In2SnGeS4 (P2/m)

This crystal was built from In2SnGeTe4 (P2/m) by replacing Te by S.

How was it computed?
VASP relaxed the cell in r2SCAN, with PBE PAW potentials (S, Ge_d, In_d, Sn_d), a 500 eV cutoff, Gaussian smearing of 0.1 eV. A copy was also relaxed with PBEsol (VASP) and the machine-learned potential PET-OMat-S.

Computing times, on virtual CPUs of a shared Intel Xeon server
Method | k-points | One run
r2SCAN (VASP) | 6×10×6 | 2.7 min on 6 CPUs
PBEsol (VASP) | 6×10×6 | 4 min on 2 CPUs
HSE06 (VASP) | 6×8×6 | 53 min on 16 CPUs
PET-OMat-S | n/a | under 1 s on 1 CPU
One run is the wall time to compute the 8-atom cell from scratch, at fixed geometry with those k-points, plus any analysis of its bands, orbitals and charges, which differs between methods. HSE06 (VASP) takes its exact exchange from every second k-point along each axis.

A machine-learned potential finds that this structure, once disturbed, distorts and gains at least 42 meV per atom. The formation energy's elemental references include the S8 molecule. The density of states is a broadened average over interpolated bands, and can be 20% or more from the value at the Fermi level itself.

What does the calculation predict?
Property | r2SCAN | PBEsol | PET-OMat-S
Formation energy (eV/atom) | −0.377 | −0.379 | −0.346
Volume per atom (Å³) | 22.18 | 21.57 | 22.80
Bulk modulus (GPa) | n/a | n/a | 57
Density of states at E_F (states/eV per atom) | 0.39 | 0.41 | n/a

It has no band gap in r2SCAN, and the states at the Fermi level are mainly In s and S p. It has none in HSE06 either.

What is known of its stability?
At 0 K, PET-OMat-S finds it unstable, with imaginary vibration at the zone centre (down to 27i cm⁻¹).

Where are the atoms?
The crystal is monoclinic (P2/m). Its primitive cell in JSON:
{"lattice_angstrom": [[6.8851, 0.0, 0.0103], [0.0, 3.9491, 0.0], [-2.2355, 0.0, 6.522]], "species": ["Ge", "In", "In", "Sn", "S", "S", "S", "S"], "fractional": [[0.5, 0.0, 0.5], [0.0, 0.0, 0.0], [0.0, 0.5, 0.5], [0.5, 0.5, 0.0], [0.2477, 0.0, 0.7354], [0.7523, 0.0, 0.2646], [0.2584, 0.5, 0.267], [0.7416, 0.5, 0.733]]}